Relaxed structures: Ta2C

In Ta2C, every C atom was replaced by B or Si. Each began in the structure of Ta2C, and the atoms and the lattice relaxed within its symmetry.

Ta2B (P-3m1), relaxed in r2SCAN:
{"group": "P-3m1", "cell": {"a": 3.163, "c": 5.024}, "sites": [["B", "1a", 0, 0, 0], ["Ta", "2d", "1/3", "2/3", 0.2606]]}

Ta2B (P-3m1), held on the lattice of Ta2C, relaxed in r2SCAN:
{"group": "P-3m1", "cell": {"a": 3.11, "c": 4.943}, "sites": [["B", "1a", 0, 0, 0], ["Ta", "2d", "1/3", "2/3", 0.2633]]}
